Relaxed structures: In6PAs3Sb2

In In6PAs3Sb2, every In atom was replaced by Al or Ga. Each began in the structure of In6PAs3Sb2, and the atoms and the lattice relaxed within its symmetry.

In6PAs3Sb2 (Cm), relaxed in r2SCAN+D3(BJ)-ATM (our DFT code):
{"group": "Cm", "cell": {"a": 5.864, "b": 5.769, "c": 17.587, "beta": 90.55}, "sites": [["As", "2a", 0.0442, 0.5, 0.7646], ["As", "2a", 0.4369, 0.5, 0.9386], ["As", "2a", 0.4648, 0, 0.2361], ["In", "2a", 0.0335, 0.5, 0.3904], ["In", "2a", 0.0383, 0, 0.7687], ["In", "2a", 0.0598, 0.5, 0.0809], ["In", "2a", 0.4254, 0, 0.9182], ["In", "2a", 0.4669, 0, 0.6097], ["In", "2a", 0.4703, 0.5, 0.226], ["P", "2a", 0.0602, 0, 0.0663], ["Sb", "2a", 0.0324, 0, 0.4203], ["Sb", "2a", 0.4673, 0.5, 0.5803]]}

In6PAs3Sb2 (Cm), relaxed in LDA (SIESTA):
{"group": "Cm", "cell": {"a": 5.85, "b": 5.714, "c": 17.26, "beta": 90.91}, "sites": [["As", "2a", 0.0662, 0.5, 0.7643], ["As", "2a", 0.4287, 0.5, 0.9379], ["As", "2a", 0.4422, 0, 0.2367], ["In", "2a", 0.0462, 0.5, 0.3914], ["In", "2a", 0.056, 0, 0.7667], ["In", "2a", 0.0685, 0.5, 0.0814], ["In", "2a", 0.4155, 0, 0.9171], ["In", "2a", 0.452, 0.5, 0.2274], ["In", "2a", 0.4533, 0, 0.609], ["P", "2a", 0.0729, 0, 0.068], ["Sb", "2a", 0.0455, 0, 0.419], ["Sb", "2a", 0.4529, 0.5, 0.5812]]}

Ga6PAs3Sb2 (Cm), relaxed in PBEsol (our DFT code):
{"group": "Cm", "cell": {"a": 5.581, "b": 5.326, "c": 16.33, "beta": 91.68}, "sites": [["As", "2a", 0.0705, 0.5, 0.7697], ["As", "2a", 0.4157, 0.5, 0.9402], ["As", "2a", 0.4437, 0, 0.2331], ["Ga", "2a", 0.0597, 0, 0.7706], ["Ga", "2a", 0.066, 0.5, 0.3829], ["Ga", "2a", 0.0729, 0.5, 0.0776], ["Ga", "2a", 0.3913, 0, 0.9169], ["Ga", "2a", 0.4253, 0, 0.6203], ["Ga", "2a", 0.4552, 0.5, 0.2167], ["P", "2a", 0.1109, 0, 0.0707], ["Sb", "2a", 0.062, 0, 0.416], ["Sb", "2a", 0.4268, 0.5, 0.585]]}

Ga6PAs3Sb2 (Cm), relaxed in LDA (SIESTA):
{"group": "Cm", "cell": {"a": 5.532, "b": 5.335, "c": 16.455, "beta": 90.75}, "sites": [["As", "2a", 0.0752, 0.5, 0.7685], ["As", "2a", 0.4274, 0.5, 0.9369], ["As", "2a", 0.4376, 0, 0.2333], ["Ga", "2a", 0.039, 0.5, 0.3832], ["Ga", "2a", 0.0586, 0.5, 0.0784], ["Ga", "2a", 0.0746, 0, 0.7728], ["Ga", "2a", 0.4172, 0, 0.9187], ["Ga", "2a", 0.4382, 0.5, 0.217], ["Ga", "2a", 0.4501, 0, 0.6191], ["P", "2a", 0.0938, 0, 0.071], ["Sb", "2a", 0.0365, 0, 0.4147], ["Sb", "2a", 0.4518, 0.5, 0.5863]]}

Ga6PAs3Sb2 (Cm), held on the lattice of In6PAs3Sb2, relaxed in PBEsol (our DFT code):
{"group": "Cm", "cell": {"a": 5.869, "b": 5.74, "c": 17.359, "beta": 91.13}, "sites": [["As", "2a", 0.0505, 0.5, 0.7711], ["As", "2a", 0.4593, 0.5, 0.9342], ["As", "2a", 0.4749, 0, 0.2295], ["Ga", "2a", 0.0086, 0.5, 0.6192], ["Ga", "2a", 0.0233, 0.5, 0.9249], ["Ga", "2a", 0.0995, 0, 0.7828], ["Ga", "2a", 0.4171, 0.5, 0.2111], ["Ga", "2a", 0.44, 0, 0.0767], ["Ga", "2a", 0.4951, 0, 0.3813], ["P", "2a", 0.0256, 0, 0.0678], ["Sb", "2a", 0.0023, 0, 0.4168], ["Sb", "2a", 0.0037, 0, 0.5846]]}

Ga6PAs3Sb2 (Cm), held on the lattice of In6PAs3Sb2, relaxed in r2SCAN+D3(BJ)-ATM (our DFT code):
{"group": "Cm", "cell": {"a": 5.865, "b": 5.77, "c": 17.583, "beta": 90.54}, "sites": [["As", "2a", 0.0379, 0.5, 0.7723], ["As", "2a", 0.4648, 0.5, 0.9355], ["As", "2a", 0.4789, 0, 0.2277], ["Ga", "2a", 0.0239, 0.5, 0.6213], ["Ga", "2a", 0.0368, 0.5, 0.9276], ["Ga", "2a", 0.0972, 0, 0.7862], ["Ga", "2a", 0.4129, 0.5, 0.2078], ["Ga", "2a", 0.4341, 0, 0.0758], ["Ga", "2a", 0.4813, 0, 0.3782], ["P", "2a", 0.0253, 0, 0.0675], ["Sb", "2a", 0.0097, 0, 0.5829], ["Sb", "2a", 0.4973, 0.5, 0.4173]]}

Ga6PAs3Sb2 (Cm), held on the lattice of In6PAs3Sb2, relaxed in LDA (SIESTA):
{"group": "Cm", "cell": {"a": 5.851, "b": 5.713, "c": 17.259, "beta": 90.9}, "sites": [["As", "2a", 0.0474, 0.5, 0.7701], ["As", "2a", 0.4623, 0.5, 0.9336], ["As", "2a", 0.473, 0, 0.2304], ["Ga", "2a", 0.011, 0.5, 0.6182], ["Ga", "2a", 0.0257, 0.5, 0.9253], ["Ga", "2a", 0.0967, 0, 0.7809], ["Ga", "2a", 0.4166, 0.5, 0.213], ["Ga", "2a", 0.4429, 0, 0.0765], ["Ga", "2a", 0.4928, 0, 0.382], ["P", "2a", 0.0268, 0, 0.0691], ["Sb", "2a", 0.0008, 0, 0.4161], ["Sb", "2a", 0.0039, 0, 0.5848]]}
